V2Ir5Mn (Amm2)

This crystal was built from Ta2Ir5Co (Amm2) by replacing Co by Mn, then replacing Ta by V.

How was it computed?
We optimised the atoms and lattice with plane-wave r2SCAN in VASP, keeping the symmetry. We then ran BEEF-vdW (VASP) on the result. For comparison we relaxed it with PBEsol (VASP) and the machine-learned potential PET-OMat-S.

Computing times, on virtual CPUs of a shared Intel Xeon server
Method | k-points | One run
r2SCAN (VASP) | 9×8×8 | not given
PBEsol (VASP) | 9×8×8 | not given
BEEF-vdW (VASP) | 9×8×8 | not given
PET-OMat-S | n/a | under 1 s on 1 CPU
PBEsol+DMFT (w2dynamics) | 8×8×8 | 11 min on 16 CPUs
One run is the wall time to compute the 8-atom cell from scratch, at fixed geometry with those k-points, plus any analysis of its bands, orbitals and charges, which differs between methods. DMFT's k-points and times are for primitive cells, which can have fewer atoms, and one run covers its bands and all the iterations of its loop.

r2SCAN tends to overstate a metal's moments. The formation energy's elemental references include antiferromagnetic fcc Mn. BEEF-vdW is a GGA with nonlocal correlation for dispersion forces, fitted with surface chemistry in mind. The density of states is a broadened average over interpolated bands, and can be 20% or more from the value at the Fermi level itself. The spins were started parallel, and another order may lie lower.

Where are the atoms?
The crystal is orthorhombic (Amm2). Its primitive cell in POSCAR format:
V2Ir5Mn
1.0
-4.3467 0 0
0 -2.7234 4.6526
0 2.7234 4.6526
Mn V Ir
1 2 5
Direct
0 0.4949 0.4949
0 0.0006 0.0006
0.5 0.6714 0.6714
0.5 0.1686 0.1686
0 0.9948 0.4973
0 0.4973 0.9948
0.5 0.1731 0.6705
0.5 0.6705 0.1731

What does the calculation predict?
Property | Method and value
Formation energy (eV/atom) | PBEsol gives −0.462, PET-OMat-S gives −0.462
Spin moment per atom (μB) | PBEsol gives 0.19, BEEF-vdW gives 0.23
Volume per atom (Å³) | PBEsol gives 13.32, PET-OMat-S gives 13.67
Bulk modulus (GPa) | PET-OMat-S gives 249
Density of states at E_F (states/eV per atom) | PBEsol gives 0.62, BEEF-vdW gives 0.68

Dynamical mean-field theory (PBEsol+DMFT in w2dynamics; U = 6 eV and J = 0.76 eV on Mn d; U = 4.9 eV and J = 0.64 eV on V d) describes the paramagnet at 600 K. Such results depend on U and J. The paramagnet is a metal whose carriers scatter strongly off the large moments of Mn, so no mass enhancement is given. It has unscreened d moments of up to 2.1 μB.

What is known of its stability?
At 0 K, PET-OMat-S finds no imaginary vibration in a supercell of 64 atoms.